Relaxed structures: V3Pt

The amount of Al in V3Pt was varied, by putting it in place of one Pt atom in cells of 32 and 16 atoms. In each cell the atoms and the lattice relaxed.

Al substituting for Pt in V3Pt (Pm-3n), 12.5% Al, relaxed in r2SCAN (our DFT code):
{"group": "Im-3", "cell": {"a": 9.561}, "sites": [["Al", "2a", 0, 0, 0], ["Pt", "6b", 0, 0, 0.5], ["Pt", "8c", 0.25, 0.25, 0.25], ["V", "24g", 0, 0.1276, 0.2448], ["V", "24g", 0, 0.3775, 0.2509]]}

Al substituting for Pt in V3Pt (Pm-3n), 12.5% Al, relaxed in PBEsol (our DFT code):
{"group": "Im-3", "cell": {"a": 9.503}, "sites": [["Al", "2a", 0, 0, 0], ["Pt", "6b", 0, 0, 0.5], ["Pt", "8c", 0.25, 0.25, 0.25], ["V", "24g", 0, 0.1275, 0.2459], ["V", "24g", 0, 0.3766, 0.2509]]}

Al substituting for Pt in V3Pt (Pm-3n), 12.5% Al, relaxed in r2SCAN+SOC (our DFT code):
{"group": "Im-3", "cell": {"a": 9.556}, "sites": [["Al", "2a", 0, 0, 0], ["Pt", "6b", 0, 0, 0.5], ["Pt", "8c", 0.25, 0.25, 0.25], ["V", "24g", 0, 0.1277, 0.2449], ["V", "24g", 0, 0.3775, 0.2509]]}

Al substituting for Pt in V3Pt (Pm-3n), 12.5% Al, relaxed in HSE06 (our DFT code):
{"group": "Im-3", "cell": {"a": 9.516}, "sites": [["Al", "2a", 0, 0, 0], ["Pt", "6b", 0, 0, 0.5], ["Pt", "8c", 0.25, 0.25, 0.25], ["V", "24g", 0, 0.1281, 0.2413], ["V", "24g", 0, 0.3796, 0.2506]]}

Al substituting for Pt in V3Pt (Pm-3n), 25% Al, relaxed in r2SCAN (our DFT code):
{"group": "Fm-3", "cell": {"a": 9.554}, "sites": [["Al", "4a", 0, 0, 0], ["Pt", "4b", 0, 0, 0.5], ["Pt", "8c", 0.25, 0.25, 0.25], ["V", "48h", 0, 0.246, 0.1259]]}

Al substituting for Pt in V3Pt (Pm-3n), 25% Al, relaxed in PBEsol (our DFT code):
{"group": "Fm-3", "cell": {"a": 9.498}, "sites": [["Al", "4a", 0, 0, 0], ["Pt", "4b", 0, 0, 0.5], ["Pt", "8c", 0.25, 0.25, 0.25], ["V", "48h", 0, 0.2461, 0.1261]]}

Al substituting for Pt in V3Pt (Pm-3n), 25% Al, relaxed in LDA (Quantum ESPRESSO):
{"group": "Fm-3", "cell": {"a": 9.413}, "sites": [["Al", "4a", 0, 0, 0], ["Pt", "4b", 0, 0, 0.5], ["Pt", "8c", 0.25, 0.25, 0.25], ["V", "48h", 0, 0.2457, 0.1262]]}

Al substituting for Pt in V3Pt (Pm-3n), 25% Al, relaxed in r2SCAN+SOC (our DFT code):
{"group": "Fm-3", "cell": {"a": 9.55}, "sites": [["Al", "4a", 0, 0, 0], ["Pt", "4b", 0, 0, 0.5], ["Pt", "8c", 0.25, 0.25, 0.25], ["V", "48h", 0, 0.2462, 0.1259]]}

Al substituting for Pt in V3Pt (Pm-3n), 25% Al, relaxed in HSE06 (our DFT code):
{"group": "Fm-3", "cell": {"a": 9.506}, "sites": [["Al", "4a", 0, 0, 0], ["Pt", "4b", 0, 0, 0.5], ["Pt", "8c", 0.25, 0.25, 0.25], ["V", "48h", 0, 0.2456, 0.1256]]}
